Crystal record: Rh2Sn3Si (Fmm2)

Rh2Sn3Si was modelled from RhSn2 (I4/mcm) by replacing 25% of the Sn by In in an ordered pattern, then replacing In by Si.

How was it computed?
r2SCAN: meta-GGA DFT (our DFT code), gave the structure
PBEsol: plane-wave DFT (our DFT code), relaxed for itself
PET-OMat-S: machine-learned potential, relaxed for itself
BEEF-vdW: plane-wave DFT (VASP), relaxed for itself

Computing times, on virtual CPUs of a shared AMD EPYC server
Method | k-points | One run
r2SCAN (our DFT code) | 8×8×8 | 79 s on 1 CPU
PBEsol (our DFT code) | 8×8×8 | 56 s on 1 CPU
BEEF-vdW (VASP) | 8×8×8 | not given
TPSS (VASP) | 8×8×8 | not given
PET-OMat-S | n/a | under 1 s on 1 CPU
PBEsol+DMFT (w2dynamics) | 8×8×8 | not given
One run is the wall time to compute the 6-atom cell from scratch, at fixed geometry with those k-points, plus any analysis of its bands, orbitals and charges, which differs between methods. DMFT's k-points and times are for primitive cells, which can have fewer atoms, and one run covers its bands and all the iterations of its loop.

A machine-learned potential finds that this structure, once disturbed, distorts and gains at least 19 meV per atom. BEEF-vdW is a GGA with nonlocal correlation for dispersion forces, fitted with surface chemistry in mind. The density of states is a broadened average over interpolated bands, and can be 20% or more from the value at the Fermi level itself.

Where are the atoms?
The crystal is orthorhombic (Fmm2). Its primitive cell in POSCAR format:
Rh2Sn3Si
1.0
-3.0696 3.0696 2.8192
3.0696 -3.0696 2.8192
3.1789 3.1789 -2.8192
Rh Si Sn
2 1 3
Direct
0.2437 0.2437 0.9874
0.7437 0.7437 0.9874
0.6669 0.1669 0.8338
0.3503 0.8503 0.2006
0.1606 0.3348 0.4954
0.8348 0.6606 0.4954

What is known of its stability?
At 0 K, r2SCAN finds no imaginary vibration at the zone centre, though PET-OMat-S finds it unstable, with imaginary vibration at the zone centre (down to 26i cm⁻¹).

What does the calculation predict?
Property | r2SCAN | PBEsol | PET-OMat-S | BEEF-vdW
Formation energy (eV/atom) | −0.275 | −0.391 | −0.315 | −0.273
Volume per atom (Å³) | 18.34 | 18.04 | 18.82 | 19.07
Bulk modulus (GPa) | n/a | 138 | n/a | n/a
Density of states at E_F (states/eV per atom) | 0.36 | 0.38 | n/a | 0.42
Shear modulus (GPa) | n/a | 55 | n/a | n/a
Debye temperature from elasticity (K) | n/a | 314 | n/a | n/a

It has no band gap in r2SCAN. Dynamical mean-field theory (PBEsol+DMFT in w2dynamics; U = 4.5 eV and J = 0.67 eV on Rh d) describes the paramagnet at 600 K. Such results depend on U and J. The paramagnet is a Fermi liquid. It has a mass enhancement of 1.1 and no large unscreened d moment.